HgMnCl6 (C2/m)

This crystal was derived from HgTcF6 (C2/m) by replacing Tc by Mn, then replacing F by Cl.

Structure relaxed by r2SCAN+rVV10 in the program VASP. Also run on that structure: the hybrid HSE06 (VASP). Relaxed separately: rev-vdW-DF2 (VASP) and SCAN+rVV10 (VASP).

Computing times, on virtual CPUs of a shared Intel Xeon server
Method | k-points | One run
r2SCAN+rVV10 (VASP) | 5×5×4 | not given
rev-vdW-DF2 (VASP) | 5×5×4 | not given
SCAN+rVV10 (VASP) | 5×5×4 | not given
HSE06 (VASP) | 3×3×2 | not given
PBEsol+DMFT (w2dynamics) | 6×6×6 | 12 min on 8 CPUs
One run is the wall time to compute the 8-atom cell from scratch, at fixed geometry with those k-points, plus any analysis of its bands, orbitals and charges, which differs between methods. DMFT's k-points and times are for primitive cells, which can have fewer atoms, and one run covers its bands and all the iterations of its loop.

A machine-learned potential finds that this structure, once disturbed, distorts and gains at least 16 meV per atom. Spin-orbit coupling is left out of the properties listed below, though the crystal holds Hg. The formation energy's elemental references include antiferromagnetic fcc Mn. SCAN+rVV10 is the meta-GGA SCAN with nonlocal correlation for dispersion forces. SCAN+rVV10 typically makes a semiconductor's gap 0.8 eV too narrow. The spins were started parallel, and another order may lie lower.

The crystal is monoclinic (C2/m). Its primitive cell in fractional coordinates:
a, b, c = 6.063, 6.063, 6.128 Å; α, β, γ = 99.81°, 99.81°, 117.25°
Cl 0.7308 0.7308 0.2887
Cl 0.2692 0.2692 0.7113
Cl 0.4481 0.1289 0.2681
Cl 0.5519 0.8711 0.7319
Cl 0.8711 0.5519 0.7319
Cl 0.1289 0.4481 0.2681
Mn 0.5 0.5 0.5
Hg 0 0 0

Mn has 6 Cl at 2.24 to 2.30 Å; Hg has 6 Cl at 2.61 to 2.83 Å.

Property | r2SCAN+rVV10 | HSE06 | rev-vdW-DF2 | SCAN+rVV10
Band gap (eV) | 0.78 | 1.39 | 0.43 | 0.99
Formation energy (eV/atom) | −0.971 | n/a | −0.825 | −0.952
Spin moment per atom (μB) | 0.37 | 0.38 | 0.37 | 0.38
Volume per atom (Å³) | 23.65 | n/a | 23.79 | 23.64
Harmonic-mean electron mass (m_e) | 2.076 | n/a | n/a | n/a
Harmonic-mean hole mass (m_e) | 1.07 | n/a | n/a | n/a

In r2SCAN+rVV10 the valence edge is mainly Cl p; the conduction edge is mainly Mn d and Cl p. Dynamical mean-field theory (PBEsol+DMFT in w2dynamics; U = 6.8 eV and J = 0.76 eV on Mn d; a static U of 4 eV on Cl p) describes the paramagnet at 600 K. Such results depend on U and J, and a gap is typically 0.6 eV off. The paramagnet is an insulator, whose states are 1% Mn d just below the gap and 44% just above. It has a gap of about 1.0 eV and unscreened d moments of up to 3.2 μB.